Crystal record: Sc8SeS5 (Immm)

Sc8SeS5 was derived from Sc4S3 (Cmmm) by replacing 16.7% of the S by Se in an ordered pattern.

Method
The geometry is from r2SCAN (VASP, 450 eV cutoff) under symmetry constraints. Values from PBEsol (VASP) and the machine-learned potential MACE-MPA-0 follow a separate relaxation.

Computing times, on virtual CPUs of a shared AMD EPYC server
Method | k-points | One run
r2SCAN (VASP) | 6×6×6 | 3 min on 12 CPUs
PBEsol (VASP) | 6×6×6 | 2.7 min on 6 CPUs
MACE-MPA-0 | n/a | under 1 s on 1 CPU
One run is the wall time to compute the 14-atom cell from scratch, at fixed geometry with those k-points, plus any analysis of its bands, orbitals and charges, which differs between methods.

The formation energy's elemental references include the S8 molecule. The density of states is a broadened average over interpolated bands, and can be 20% or more from the value at the Fermi level itself.

Structure
Orthorhombic, Immm (No. 71), with a = 7.275 Å, b = 7.331 Å, c = 10.279 Å
Se 2c (0, 0, 1/2)
S 2b (1/2, 0, 0), 8k (1/4, 1/4, 1/4)
Sc 8n (0.242, 0.238, 0), 4i (0, 0, 0.2400), 4j (1/2, 0, 0.2480)

Properties
Formation energy (eV/atom): r2SCAN gives −1.767, PBEsol gives −1.672, MACE-MPA-0 gives −1.559
Volume per atom (Å³): r2SCAN gives 19.58, PBEsol gives 18.90, MACE-MPA-0 gives 19.42
Bulk modulus (GPa): MACE-MPA-0 gives 79
Density of states within 0.4 eV of E_F (states/eV per atom): r2SCAN gives 0.57, PBEsol gives 0.55

It has no band gap in r2SCAN, and the states at the Fermi level are mainly Sc d. r2SCAN in the program GPAW has no result, as it didn't converge within the allowed steps. PBEsol in the program GPAW has no result, as it didn't converge within the allowed steps.

Stability
At 0 K, MACE-MPA-0 finds no imaginary vibration at the zone centre.